CrTeO4F (C2/c)

The starting structure is that of FeSO4F (C2/c), with Fe replaced by Cr, and S replaced by Te.

Method
VASP relaxed the atoms and the lattice in PBE+U, with PBE PAW potentials (O, F, Cr_pv, Te), a 520 eV cutoff, Gaussian smearing of 0.05 eV, U = 3.7 eV on Cr d and 5×5×4 k-points along the computed cell's own vectors. r2SCAN was run once at that geometry, with no U, from the same starting spins. Its potential for Cr has the 3p shell in the core. The spins are collinear and spin–orbit coupling is left out, so no moment has an orbital part. An atom's moment is the part within a sphere round it, so the atoms' moments needn't add up to the cell's. In a test, such moments on V to Ni lay typically 0.2 to 0.4 μB from measured ordered moments. In a test, a search of spin orders like the one below ended with antiparallel spins for three in four known antiferromagnets, and with parallel ones for seven in eight ferromagnets.

Computing times, on virtual CPUs of a shared server
Method | k-points | Work | Runs | Total CPU time
PBE+U (VASP) | 5×5×4 | 1 cell of 14 atoms, relaxed | 7 | 5.3 h
r2SCAN (VASP) | 5×5×4 | 1 cell of 14 atoms, fixed geometry | 1 | 2 h
A total includes any relaxation, mostly from another method's geometry, and further runs for band edges, spin states, other properties or references, whose cells and meshes can differ.

The PBE+U formation energy is against the pure elements, each relaxed by the same method but with no U on Cr. It includes the fitted corrections of Wang et al. (2021) that the Materials Project uses: −0.687 eV for each O, −0.462 eV for each F and −1.999 eV for each Cr. In a test on known compounds, such values lay typically 0.05 eV per atom from measured enthalpies, and over 0.18 in one case of ten. It doesn't show whether the crystal is stable against other compounds.

Results
Net spin moment of the 14-atom cell: PBE+U gives 0.00 μB, r2SCAN gives 0.00 μB
Formation energy: PBE+U gives −1.829 eV/atom
Volume: PBE+U gives 14.66 Å³ per atom

In PBE+U the state given has antiparallel spins that cancel, and a gap at the computed k-points. Its spins started with sizes of 4 μB on Cr. The crystal was first relaxed from a start with parallel spins, and two other patterns of signs were then tried at that geometry. The lower lay 7 meV per atom of Cr below the first state, so it was relaxed in its turn and is the one given. The first had parallel spins, with a net moment of 6.00 μB for this cell. So small a difference leaves the true order open. The relaxation kept the symmetry of the atoms and their starting spins. Any distortions of under 0.02 Å were then averaged out.

Structure
The crystal is monoclinic (C2/c). Its 14-atom cell in extended XYZ format, in Å:
14
Lattice="3.9133 -3.9256 -0.0142 3.9133 3.9256 -0.0142 -3.8974 0 6.693" pbc="T T T"
O 4.284 -0.001 3.543
O -0.355 0.001 3.122
O -2.303 -0.001 6.468
O 6.233 0.001 0.196
O -0.276 -1.755 5.61
O 4.205 1.755 1.054
O 2.257 -1.755 4.401
O 1.673 1.755 2.264
F 0.99 1.564 5.006
F 2.939 -1.564 1.659
Cr 0.008 1.963 3.339
Cr 1.957 -1.963 -0.007
Te 0.99 -2.944 5.006
Te 2.939 2.944 1.659

Spin moments in μB, in the same order of atoms:
PBE+U: −0.02 −0.02 0.02 0.02 0.02 0.02 −0.02 −0.02 0.00 0.00 2.90 −2.90 0.00 0.00
r2SCAN: −0.02 −0.02 0.02 0.02 0.01 0.01 −0.01 −0.01 0.00 0.00 2.84 −2.84 0.00 0.00